Tl3SeCl (C2/m)

This crystal was modelled from Tl3SCl (C2/m) by replacing S by Se.

Structure relaxed by r2SCAN+rVV10 in a DFT program. Also run on that structure: the hybrid HSE06 and the hybrid HISS+SOC. Relaxed separately: rVV10.

Computing times, on virtual CPUs of a shared AMD EPYC server
Method | k-points | One run
r2SCAN+rVV10 | 6×6×2 | 36 s on 2 CPUs
rVV10 | 6×6×2 | 49 s on 1 CPU
r2SCAN | 6×6×2 | 48 s on 1 CPU
HSE06 | 4×4×1 | 62 s on 1 CPU
HISS+SOC | 4×4×1 | 2.7 min on 4 CPUs
One run is the wall time to compute the 10-atom cell from scratch, at fixed geometry with those k-points, plus any analysis of its bands, orbitals and charges, which differs between methods.

HISS is a doubly range-separated hybrid on PBE, with exact exchange only at middle range.

The crystal is monoclinic (C2/m). Its primitive cell in extended XYZ format, in Å:
10
Lattice="6.0846 -2.0911 -0.0412 6.0846 2.0911 -0.0412 -1.984 0 12.3253" pbc="T T T"
Se 1.389 0 10.414
Se 8.796 0 1.829
Cl 3.382 0 7.123
Cl 6.803 0 5.12
Tl 0.662 0 2.694
Tl 9.524 0 9.548
Tl 0.315 0 7.402
Tl 9.87 0 4.84
Tl 4.559 0 0.859
Tl 5.626 0 11.384

Band gap (eV): r2SCAN+rVV10 gives 0.46, HSE06 gives 0.68, rVV10 gives 0.38, HISS+SOC gives 0.62
Formation energy (eV/atom): r2SCAN+rVV10 gives −0.679, rVV10 gives −0.622
Volume per atom (Å³): r2SCAN+rVV10 gives 31.33, rVV10 gives 32.83
Bulk modulus (GPa): rVV10 gives 22
Harmonic-mean electron mass (m_e): r2SCAN+rVV10 gives 0.399, rVV10 gives 0.401
Harmonic-mean hole mass (m_e): r2SCAN+rVV10 gives 0.42, rVV10 gives 0.43
Shear modulus (GPa): rVV10 gives 5
Debye temperature from elasticity (K): rVV10 gives 90
Highest TO phonon at Γ (cm⁻¹): r2SCAN+rVV10 gives 152, rVV10 gives 141

In r2SCAN+rVV10 the gap is indirect; the valence edge is mainly Se p and Tl s.

At 0 K, r2SCAN+rVV10 finds no imaginary vibration at the zone centre.